Crystal record: Au4MgGe (P-6m2)

Au4MgGe was built from Cu4InGe (P-6m2; itself made from Ni2In by substitution) by replacing Cu by Li, then replacing Li by Co, then replacing In by Mg, then replacing Co by Au.

PBE: plane-wave DFT (GPAW), gave the structure
SevenNet-l3i5: machine-learned potential, relaxed for itself

Computing times, on virtual CPUs of a shared server
Method | k-points | One run
PBE (GPAW) | 11×11×8 | 2.1 min on 4 CPUs
SevenNet-l3i5 | n/a | under 1 s on 1 CPU
One run is the wall time to compute the 6-atom cell from scratch, at fixed geometry with those k-points, plus any analysis of its bands, orbitals and charges, which differs between methods.

A machine-learned potential finds that this structure, once disturbed, distorts and gains at least 14 meV per atom. The density of states is a broadened average over interpolated bands, and can be 20% or more from the value at the Fermi level itself.

The crystal is hexagonal (P-6m2). Its primitive cell in POSCAR format:
Au4MgGe
1.0
4.7163 0 0
-2.3581 4.0844 0
0 0 5.6965
Au Ge Mg
4 1 1
Direct
0 0 0.2548
0 0 0.7452
0.6667 0.3333 0.5
0.3333 0.6667 0
0.6667 0.3333 0
0.3333 0.6667 0.5

Property | PBE | SevenNet-l3i5
Formation energy (eV/atom) | −0.200 | −0.211
Volume per atom (Å³) | 18.29 | 18.18
Bulk modulus (GPa) | n/a | 99
Density of states at E_F (states/eV per atom) | 0.35 | n/a

It has no band gap in PBE, and the states at the Fermi level are mainly Au d and Au s.

At 0 K, SevenNet-l3i5 finds a vibration that is very soft or unstable.